Relaxed structures: HfZr5In6

In HfZr5In6, one Zr atom in 15 (site 3 of 3) was replaced by Sc, Nb or Ta. All runs used one cell of 36 atoms, in which the atoms and the lattice relaxed.

Sc substituting for Zr (site 3 of 3) in HfZr5In6 (Immm), 1 in 15, relaxed in r2SCAN:
{"group": "Imm2", "cell": {"a": 8.877, "b": 13.31, "c": 13.315}, "sites": [["Hf", "2b", 0, 0.5, 0.0001], ["Hf", "4d", 0, 0.1679, 0.9987], ["In", "4c", 0.2488, 0, 0.0004], ["In", "4c", 0.2492, 0, 0.3335], ["In", "4c", 0.2499, 0.5, 0.1663], ["In", "8e", 0.249, 0.1664, 0.1663], ["In", "8e", 0.2499, 0.3335, 0.0001], ["In", "8e", 0.25, 0.1665, 0.8334], ["Sc", "2a", 0, 0, 0.1658], ["Zr", "2a", 0, 0, 0.5001], ["Zr", "2a", 0, 0, 0.8346], ["Zr", "2b", 0, 0.5, 0.333], ["Zr", "2b", 0, 0.5, 0.667], ["Zr", "4d", 0, 0.1665, 0.6668], ["Zr", "4d", 0, 0.1679, 0.3343], ["Zr", "4d", 0, 0.3335, 0.1651], ["Zr", "4d", 0, 0.3336, 0.8344], ["Zr", "4d", 0, 0.3338, 0.5004]]}

Sc substituting for Zr (site 3 of 3) in HfZr5In6 (Immm), 1 in 15, relaxed in PBEsol:
{"group": "Imm2", "cell": {"a": 8.765, "b": 13.187, "c": 13.195}, "sites": [["Hf", "2b", 0, 0.5, 0.0002], ["Hf", "4d", 0, 0.1676, 0.9991], ["In", "4c", 0.2492, 0, 0.3334], ["In", "4c", 0.2493, 0, 0.0003], ["In", "4c", 0.2499, 0, 0.6664], ["In", "8e", 0.2493, 0.1665, 0.1664], ["In", "8e", 0.2498, 0.1665, 0.5001], ["In", "8e", 0.2499, 0.3335, 0.3333], ["Sc", "2a", 0, 0, 0.1657], ["Zr", "2a", 0, 0, 0.5002], ["Zr", "2a", 0, 0, 0.8346], ["Zr", "2b", 0, 0.5, 0.3329], ["Zr", "2b", 0, 0.5, 0.667], ["Zr", "4d", 0, 0.1664, 0.6669], ["Zr", "4d", 0, 0.1676, 0.3339], ["Zr", "4d", 0, 0.3336, 0.1651], ["Zr", "4d", 0, 0.3336, 0.8344], ["Zr", "4d", 0, 0.3338, 0.5004]]}

Nb substituting for Zr (site 3 of 3) in HfZr5In6 (Immm), 1 in 15, relaxed in r2SCAN:
{"group": "Imm2", "cell": {"a": 8.883, "b": 13.255, "c": 13.263}, "sites": [["Hf", "2a", 0, 0, 0.0008], ["Hf", "4d", 0, 0.3368, 0.9965], ["In", "4c", 0.2496, 0.5, 0.9983], ["In", "4c", 0.2497, 0.5, 0.6682], ["In", "4c", 0.25, 0, 0.8336], ["In", "8e", 0.2496, 0.3352, 0.8336], ["In", "8e", 0.2498, 0.1672, 0.0004], ["In", "8e", 0.2499, 0.3328, 0.1658], ["Nb", "2b", 0, 0.5, 0.8356], ["Zr", "2a", 0, 0, 0.3332], ["Zr", "2a", 0, 0, 0.666], ["Zr", "2b", 0, 0.5, 0.1651], ["Zr", "2b", 0, 0.5, 0.5001], ["Zr", "4d", 0, 0.1668, 0.8347], ["Zr", "4d", 0, 0.1668, 0.165], ["Zr", "4d", 0, 0.1669, 0.5002], ["Zr", "4d", 0, 0.3324, 0.333], ["Zr", "4d", 0, 0.3367, 0.6702]]}

Nb substituting for Zr (site 3 of 3) in HfZr5In6 (Immm), 1 in 15, relaxed in PBEsol:
{"group": "Imm2", "cell": {"a": 8.774, "b": 13.132, "c": 13.143}, "sites": [["Hf", "2a", 0, 0, 0.9993], ["Hf", "4d", 0, 0.3365, 0.0032], ["In", "4c", 0.2494, 0.5, 0.3317], ["In", "4c", 0.2496, 0.5, 0.0016], ["In", "4c", 0.2499, 0.5, 0.6666], ["In", "8e", 0.2495, 0.3351, 0.1665], ["In", "8e", 0.2499, 0.3329, 0.4996], ["In", "8e", 0.25, 0.1671, 0.334], ["Nb", "2b", 0, 0.5, 0.1645], ["Zr", "2a", 0, 0, 0.3339], ["Zr", "2a", 0, 0, 0.6668], ["Zr", "2b", 0, 0.5, 0.5001], ["Zr", "2b", 0, 0.5, 0.8347], ["Zr", "4d", 0, 0.1666, 0.1653], ["Zr", "4d", 0, 0.1668, 0.835], ["Zr", "4d", 0, 0.1669, 0.4997], ["Zr", "4d", 0, 0.3324, 0.667], ["Zr", "4d", 0, 0.3365, 0.33]]}

Ta substituting for Zr (site 3 of 3) in HfZr5In6 (Immm), 1 in 15, relaxed in r2SCAN:
{"group": "Imm2", "cell": {"a": 8.887, "b": 13.249, "c": 13.258}, "sites": [["Hf", "2a", 0, 0, 0.0008], ["Hf", "4d", 0, 0.3375, 0.9958], ["In", "4c", 0.2497, 0.5, 0.9982], ["In", "4c", 0.25, 0, 0.8335], ["In", "4c", 0.25, 0, 0.1683], ["In", "8e", 0.2498, 0.3353, 0.8336], ["In", "8e", 0.2498, 0.1672, 0.0005], ["In", "8e", 0.2499, 0.3328, 0.1658], ["Ta", "2b", 0, 0.5, 0.8355], ["Zr", "2a", 0, 0, 0.3333], ["Zr", "2a", 0, 0, 0.666], ["Zr", "2b", 0, 0.5, 0.1652], ["Zr", "2b", 0, 0.5, 0.5], ["Zr", "4d", 0, 0.1667, 0.8347], ["Zr", "4d", 0, 0.167, 0.1648], ["Zr", "4d", 0, 0.1671, 0.5004], ["Zr", "4d", 0, 0.3324, 0.333], ["Zr", "4d", 0, 0.3375, 0.671]]}

Ta substituting for Zr (site 3 of 3) in HfZr5In6 (Immm), 1 in 15, relaxed in PBEsol:
{"group": "Imm2", "cell": {"a": 8.777, "b": 13.13, "c": 13.139}, "sites": [["Hf", "2a", 0, 0, 0.9994], ["Hf", "4d", 0, 0.3372, 0.0039], ["In", "4c", 0.2498, 0.5, 0.3318], ["In", "4c", 0.2499, 0.5, 0.6666], ["In", "4c", 0.2499, 0.5, 0.0017], ["In", "8e", 0.2498, 0.3351, 0.1665], ["In", "8e", 0.2499, 0.3329, 0.4996], ["In", "8e", 0.25, 0.1672, 0.334], ["Ta", "2b", 0, 0.5, 0.1646], ["Zr", "2a", 0, 0, 0.3339], ["Zr", "2a", 0, 0, 0.6668], ["Zr", "2b", 0, 0.5, 0.5002], ["Zr", "2b", 0, 0.5, 0.8346], ["Zr", "4d", 0, 0.1665, 0.1653], ["Zr", "4d", 0, 0.167, 0.8352], ["Zr", "4d", 0, 0.1672, 0.4995], ["Zr", "4d", 0, 0.3324, 0.667], ["Zr", "4d", 0, 0.3372, 0.3293]]}
